Relaxed structures: Al2PSb

Biaxial strain was applied to Al2PSb in the (110) plane. Positive strain is tensile. Indices refer to the conventional cell of the ordered crystal (P-4m2). The atoms and the rest of the lattice relaxed, so that the only stress is the imposed one.

Al2PSb (P-4m2), relaxed in optPBE-vdW (VASP):
{"group": "P-4m2", "cell": {"a": 4.149, "c": 5.896}, "sites": [["Al", "2g", 0, 0.5, 0.2781], ["P", "1c", 0.5, 0.5, 0.5], ["Sb", "1a", 0, 0, 0]]}

Al2PSb (P-4m2), -2% biaxial strain in the (110) plane, relaxed in r2SCAN (VASP):
{"group": "C222", "cell": {"a": 5.698, "b": 5.923, "c": 5.721}, "sites": [["Al", "4k", 0.25, 0.25, 0.721], ["P", "2c", 0, 0.5, 0.5], ["Sb", "2a", 0, 0, 0]]}

Al2PSb (P-4m2), -2% biaxial strain in the (110) plane, relaxed in PBEsol (Quantum ESPRESSO):
{"group": "C222", "cell": {"a": 5.685, "b": 5.915, "c": 5.699}, "sites": [["Al", "4k", 0.25, 0.25, 0.721], ["P", "2c", 0, 0.5, 0.5], ["Sb", "2a", 0, 0, 0]]}

Al2PSb (P-4m2), -2% biaxial strain in the (110) plane, relaxed in optPBE-vdW (VASP):
{"group": "C222", "cell": {"a": 5.75, "b": 5.976, "c": 5.778}, "sites": [["Al", "4k", 0.25, 0.25, 0.7211], ["P", "2c", 0, 0.5, 0.5], ["Sb", "2a", 0, 0, 0]]}

Al2PSb (P-4m2), -1% biaxial strain in the (110) plane, relaxed in r2SCAN (VASP):
{"group": "C222", "cell": {"a": 5.756, "b": 5.869, "c": 5.78}, "sites": [["Al", "4k", 0.25, 0.25, 0.7214], ["P", "2c", 0, 0.5, 0.5], ["Sb", "2a", 0, 0, 0]]}

Al2PSb (P-4m2), -1% biaxial strain in the (110) plane, relaxed in PBEsol (Quantum ESPRESSO):
{"group": "C222", "cell": {"a": 5.743, "b": 5.859, "c": 5.757}, "sites": [["Al", "4k", 0.25, 0.25, 0.7214], ["P", "2c", 0, 0.5, 0.5], ["Sb", "2a", 0, 0, 0]]}

Al2PSb (P-4m2), -1% biaxial strain in the (110) plane, relaxed in optPBE-vdW (VASP):
{"group": "C222", "cell": {"a": 5.809, "b": 5.922, "c": 5.837}, "sites": [["Al", "4k", 0.25, 0.25, 0.7215], ["P", "2c", 0, 0.5, 0.5], ["Sb", "2a", 0, 0, 0]]}

Al2PSb (P-4m2), +1% biaxial strain in the (110) plane, relaxed in r2SCAN (VASP):
{"group": "C222", "cell": {"a": 5.759, "b": 5.873, "c": 5.897}, "sites": [["Al", "4k", 0.25, 0.25, 0.2779], ["P", "2c", 0, 0.5, 0.5], ["Sb", "2a", 0, 0, 0]]}

Al2PSb (P-4m2), +1% biaxial strain in the (110) plane, relaxed in PBEsol (Quantum ESPRESSO):
{"group": "C222", "cell": {"a": 5.742, "b": 5.859, "c": 5.873}, "sites": [["Al", "4k", 0.25, 0.25, 0.2778], ["P", "2c", 0, 0.5, 0.5], ["Sb", "2a", 0, 0, 0]]}

Al2PSb (P-4m2), +1% biaxial strain in the (110) plane, relaxed in optPBE-vdW (VASP):
{"group": "C222", "cell": {"a": 5.812, "b": 5.926, "c": 5.955}, "sites": [["Al", "4k", 0.25, 0.25, 0.2778], ["P", "2c", 0, 0.5, 0.5], ["Sb", "2a", 0, 0, 0]]}

Al2PSb (P-4m2), +2% biaxial strain in the (110) plane, relaxed in r2SCAN (VASP):
{"group": "C222", "cell": {"a": 5.702, "b": 5.931, "c": 5.955}, "sites": [["Al", "4k", 0.25, 0.25, 0.2775], ["P", "2c", 0, 0.5, 0.5], ["Sb", "2a", 0, 0, 0]]}

Al2PSb (P-4m2), +2% biaxial strain in the (110) plane, relaxed in PBEsol (Quantum ESPRESSO):
{"group": "C222", "cell": {"a": 5.681, "b": 5.917, "c": 5.931}, "sites": [["Al", "4k", 0.25, 0.25, 0.2775], ["P", "2c", 0, 0.5, 0.5], ["Sb", "2a", 0, 0, 0]]}

Al2PSb (P-4m2), +2% biaxial strain in the (110) plane, relaxed in optPBE-vdW (VASP):
{"group": "C222", "cell": {"a": 5.756, "b": 5.985, "c": 6.014}, "sites": [["Al", "4k", 0.25, 0.25, 0.2774], ["P", "2c", 0, 0.5, 0.5], ["Sb", "2a", 0, 0, 0]]}

Al2PSb (P-4m2), +2% biaxial strain in the (110) plane, other dimensions held, relaxed in r2SCAN (VASP):
{"group": "C222", "cell": {"a": 5.814, "b": 5.931, "c": 5.955}, "sites": [["Al", "4k", 0.25, 0.25, 0.2773], ["P", "2c", 0, 0.5, 0.5], ["Sb", "2a", 0, 0, 0]]}

Al2PSb (P-4m2), +2% biaxial strain in the (110) plane, other dimensions held, relaxed in PBEsol (Quantum ESPRESSO):
{"group": "C222", "cell": {"a": 5.801, "b": 5.917, "c": 5.931}, "sites": [["Al", "4k", 0.25, 0.25, 0.2773], ["P", "2c", 0, 0.5, 0.5], ["Sb", "2a", 0, 0, 0]]}

Al2PSb (P-4m2), +2% biaxial strain in the (110) plane, other dimensions held, relaxed in optPBE-vdW (VASP):
{"group": "C222", "cell": {"a": 5.868, "b": 5.985, "c": 6.014}, "sites": [["Al", "4k", 0.25, 0.25, 0.2772], ["P", "2c", 0, 0.5, 0.5], ["Sb", "2a", 0, 0, 0]]}
